Relaxed structures: TlSeS

Hydrostatic pressure was applied to TlSeS. The atoms and the lattice relaxed at each pressure.

TlSeS (P21/c), relaxed in rev-vdW-DF2 (VASP) (doubtful: the cell's symmetry or starting geometry may have kept it from a lower structure):
{"group": "P2_1/c", "cell": {"a": 5.302, "b": 9.298, "c": 7.091, "beta": 90.95}, "sites": [["S", "4e", 0.1382, 0.6892, 0.0038], ["Se", "4e", 0.3504, 0.1015, 0.001], ["Tl", "4e", 0.0062, 0.5004, 0.7587]]}

TlSeS (P21/c), at 1.5 GPa, relaxed in rev-vdW-DF2 (VASP) (doubtful: the cells may differ in a second way, such as a distortion that only some of them made, so their differences needn't come from the stated change):
{"group": "P2_1/c", "cell": {"a": 5.114, "b": 8.897, "c": 7.046, "beta": 100.99}, "sites": [["S", "4e", 0.1694, 0.6861, 0.0538], ["Se", "4e", 0.3549, 0.1081, 0.0105], ["Tl", "4e", 0.0797, 0.5051, 0.7695]]}

TlSeS (P21/c), at 3 GPa, relaxed in rev-vdW-DF2 (VASP) (doubtful: the cells may differ in a second way, such as a distortion that only some of them made, so their differences needn't come from the stated change):
{"group": "P2_1/c", "cell": {"a": 5.051, "b": 8.655, "c": 7.023, "beta": 102.23}, "sites": [["S", "4e", 0.1794, 0.6865, 0.0602], ["Se", "4e", 0.3548, 0.1119, 0.0091], ["Tl", "4e", 0.092, 0.5033, 0.7719]]}

TlSeS (P21/c), at 6 GPa, relaxed in rev-vdW-DF2 (VASP) (doubtful: the cells may differ in a second way, such as a distortion that only some of them made, so their differences needn't come from the stated change):
{"group": "P2_1/c", "cell": {"a": 4.982, "b": 8.224, "c": 7.0, "beta": 103.82}, "sites": [["S", "4e", 0.1957, 0.6873, 0.0689], ["Se", "4e", 0.3531, 0.1187, 0.0047], ["Tl", "4e", 0.1092, 0.0021, 0.2753]]}
